Relaxed structures: HfNbS4

A uniaxial stress strained a sheet of HfNbS4 along a shortest lattice vector. Positive strain is tensile. The atoms and the rest of the lattice relaxed, so that the only stress is the imposed one.

A sheet of HfNbS4, -1.2% uniaxial strain along a shortest lattice vector, relaxed in PBEsol (VASP):
6
Lattice="0 -6.0028 0 3.394 0 0 0 0 16.1145" pbc="T T F"
S 1.697 -4.951 6.544
S 0 -2.02 6.554
Nb 1.697 -3.001 8.057
Hf 0 0 8.057
S 0 -3.983 9.561
S 1.697 -1.052 9.571

A sheet of HfNbS4, +1.2% uniaxial strain along a shortest lattice vector, relaxed in PBEsol (VASP):
6
Lattice="0 -5.9745 0 3.4764 0 0 0 0 16.1145" pbc="T T F"
S 1.738 -4.944 6.557
S 0 -2.027 6.568
Nb 1.738 -2.987 8.057
Hf 0 0 8.057
S 0 -3.948 9.547
S 1.738 -1.03 9.557

A sheet of HfNbS4, +2.4% uniaxial strain along a shortest lattice vector, relaxed in PBEsol (VASP):
6
Lattice="0 -5.9605 0 3.5177 0 0 0 0 16.1145" pbc="T T F"
S 1.759 -4.941 6.564
S 0 -2.03 6.575
Nb 1.759 -2.98 8.057
Hf 0 0 8.057
S 0 -3.931 9.539
S 1.759 -1.019 9.551

A sheet of HfNbS4, +2.4% uniaxial strain along a shortest lattice vector, other dimensions held, relaxed in PBEsol (VASP):
6
Lattice="0 -5.9875 0 3.5177 0 0 0 0 16.1145" pbc="T T F"
S 1.759 -4.96 6.567
S 0 -2.036 6.578
Nb 1.759 -2.994 8.057
Hf 0 0 8.057
S 0 -3.951 9.536
S 1.759 -1.027 9.547
